Computed properties of Y4SbTe3S (Cm)

This crystal was modelled from Sc4SbTe4 (C2/m) by replacing 25% of the Te by S in an ordered pattern, then replacing Sc by Y.

r2SCAN: meta-GGA DFT (our DFT code), gave the structure
PBEsol: plane-wave DFT (our DFT code), relaxed for itself
SevenNet-l3i5: machine-learned potential, relaxed for itself

Computing times, on virtual CPUs of a shared AMD EPYC server
Method | k-points | One run
r2SCAN (our DFT code) | 9×9×9 | 2.5 min on 4 CPUs
r2SCAN (GPAW) | 9×9×9 | not given
PBEsol (our DFT code) | 9×9×9 | 1.9 min on 2 CPUs
HSE06 (our DFT code) | 9×9×9 | 2 min on 16 CPUs
SevenNet-l3i5 | n/a | under 1 s on 1 CPU
One run is the wall time to compute the 9-atom cell from scratch, at fixed geometry with those k-points, plus any analysis of its bands, orbitals and charges, which differs between methods.

The formation energy's elemental references include the S8 molecule. The density of states is a broadened average over interpolated bands, and can be 20% or more from the value at the Fermi level itself.

The crystal is monoclinic (Cm). Its primitive cell in extended XYZ format, in Å:
9
Lattice="0 -4.2352 0 3.4784 2.1176 6.1765 -6.9785 2.1176 6.29" pbc="T T T"
Y -1.663 0 10.018
Y -1.624 0 2.608
Y -5.351 0 7.516
Y 1.535 0 4.868
Sb 3.368 -2.118 6.115
S 0.076 -2.118 3.563
Te -3.498 2.118 8.728
Te 0.007 0 7.506
Te -3.372 0 5.121

Property | Method and value
Formation energy (eV/atom) | r2SCAN gives −1.755, PBEsol gives −1.520, SevenNet-l3i5 gives −1.489
Volume per atom (Å³) | r2SCAN gives 30.58, PBEsol gives 29.06, SevenNet-l3i5 gives 30.85
Density of states at E_F (states/eV per atom) | r2SCAN gives 0.25, PBEsol gives 0.25

It has no band gap in r2SCAN, and the states at the Fermi level are mainly Y d. It has none in HSE06 either.